Crystal record: InGa5Se5S (Cm)

The starting structure is that of GaSe (R3m), with 1/6 of the Ga replaced by In and 1/6 of the Se replaced by S in one ordered arrangement.

Structure relaxed by HSE06+D3 in the program VASP. Relaxed separately: r2SCAN+D3(BJ) (our DFT code) and the machine-learned potential PET-MAD-S 1.6+D3(BJ).

Computing times, on virtual CPUs of a shared AMD EPYC server
Method | k-points | One run
HSE06+D3 (VASP) | 3×3×3 | not given
r2SCAN+D3(BJ) (our DFT code) | 7×7×7 | 3 min on 4 CPUs
r2SCAN+D3(BJ)-ATM (our DFT code) | 7×7×7 | 2.8 min on 2 CPUs
HISS (our DFT code) | 4×4×4 | 2.7 min on 4 CPUs
PET-MAD-S 1.6+D3(BJ) | n/a | under 1 s on 1 CPU
One run is the wall time to compute the 12-atom cell from scratch, at fixed geometry with those k-points, plus any analysis of its bands, orbitals and charges, which differs between methods. Semilocal runs correct the energies, forces and stresses of HSE06+D3 (VASP) and HISS (our DFT code) for a coarse k-mesh, and a single run's time leaves them out.

The formation energy's elemental references include the S8 molecule. HSE06+D3 (VASP): In tests on layered crystals, this functional mostly had a layer's own lattice within 1%, but put the layers 2 to 3% too far apart. The HSE06+D3 k-mesh is coarse, which can put its gap about 0.1 eV off.

The crystal is monoclinic (Cm). Its primitive cell in POSCAR format:
InGa5Se5S
1.0
0 -3.7779 0
-8.2724 1.8889 -0.062
-1.2173 1.8889 -9.7398
S Ga Se In
1 5 5 1
Direct
0.902 0.2939 0.5101
0.9348 0.8542 0.0154
0.7366 0.1515 0.3217
0.6021 0.8514 0.3529
0.2579 0.8324 0.6834
0.0694 0.1538 0.985
0.9845 0.7155 0.2535
0.2405 0.2875 0.1935
0.641 0.6957 0.5862
0.3167 0.7087 0.9247
0.5818 0.2994 0.8642
0.3967 0.15 0.6434

Property | HSE06+D3 | r2SCAN+D3(BJ) | PET-MAD-S 1.6+D3(BJ)
Band gap (eV) | 1.86 | 1.40 | n/a
Formation energy (eV/atom) | n/a | −0.694 | −0.700
Volume per atom (Å³) | 25.34 | 24.82 | 24.65
Bulk modulus (GPa) | n/a | n/a | 33
Harmonic-mean electron mass (m_e) | n/a | 0.152 | n/a

In HSE06+D3 the gap is direct. rVV10 in our DFT code disagrees on the band gap, giving 0.30 eV. Local-orbital LDA in the program CP2K disagrees on the band gap, giving 0.71 eV.

At 0 K, PET-MAD-S 1.6+D3(BJ) finds no imaginary vibration in a supercell of 24 atoms.